Relaxed structures: Y3RhPd2InSn2

Films of Y3RhPd2InSn2 with (010) faces were cut to different thicknesses. Each has the bulk's composition, and bare surfaces. Indices refer to the conventional cell of the ordered crystal (Amm2). On the hexagonal axes of the simpler crystal in which In and Sn aren't told apart, (010) is of the type {10-10}. The in-plane lattice was held at the bulk's, and all atoms relaxed.

The (010) surface of Y3RhPd2InSn2 (Amm2), 6.6 Å film, relaxed in r2SCAN:
9
Lattice="7.6989 0 0 0 3.7385 0 0 0 18.3008" pbc="T T F"
Y 6.891 0 6.649
Pd 4.562 1.869 7.12
Sn 1.715 1.869 7.192
Rh 0.758 0 9.15
Y 3.686 0 9.15
In 6.446 1.869 9.15
Sn 1.715 1.869 11.108
Pd 4.562 1.869 11.181
Y 6.891 0 11.652

The (010) surface of Y3RhPd2InSn2 (Amm2), 13.3 Å film, relaxed in r2SCAN:
18
Lattice="7.6989 0 0 0 3.7385 0 0 0 24.9348" pbc="T T F"
Y 6.924 0 6.688
Pd 4.605 1.869 7.073
Sn 1.762 1.869 7.166
Rh 0.761 0 9.121
Y 3.756 0 9.078
In 6.408 1.869 9.216
Sn 1.668 1.869 10.855
Pd 4.513 1.869 11.343
Y 6.83 0 11.837
Y 2.98 0 13.097
Pd 0.663 1.869 13.592
Sn 5.518 1.869 14.08
In 2.559 1.869 15.719
Rh 4.611 0 15.814
Y 7.605 0 15.856
Sn 5.612 1.869 17.769
Pd 0.755 1.869 17.861
Y 3.075 0 18.247

The (010) surface of Y3RhPd2InSn2 (Amm2), 19.9 Å film, relaxed in r2SCAN:
27
Lattice="7.6989 0 0 0 3.7385 0 0 0 31.5688" pbc="T T F"
Y 6.935 0 6.656
Pd 4.611 1.869 7.041
Sn 1.772 1.869 7.132
Rh 0.774 0 9.091
Y 3.768 0 9.05
In 6.419 1.869 9.181
Sn 1.684 1.869 10.832
Pd 4.525 1.869 11.318
Y 6.846 0 11.79
Y 2.983 0 13.104
Pd 0.679 1.869 13.54
Sn 5.528 1.869 14.041
Rh 4.613 0 15.784
Y 7.646 0 15.784
In 2.522 1.869 15.784
Sn 5.528 1.869 17.528
Pd 0.679 1.869 18.028
Y 2.983 0 18.465
Y 6.846 0 19.779
Pd 4.525 1.869 20.251
Sn 1.684 1.869 20.737
In 6.419 1.869 22.388
Rh 0.774 0 22.478
Y 3.768 0 22.519
Sn 1.772 1.869 24.437
Pd 4.611 1.869 24.528
Y 6.935 0 24.912
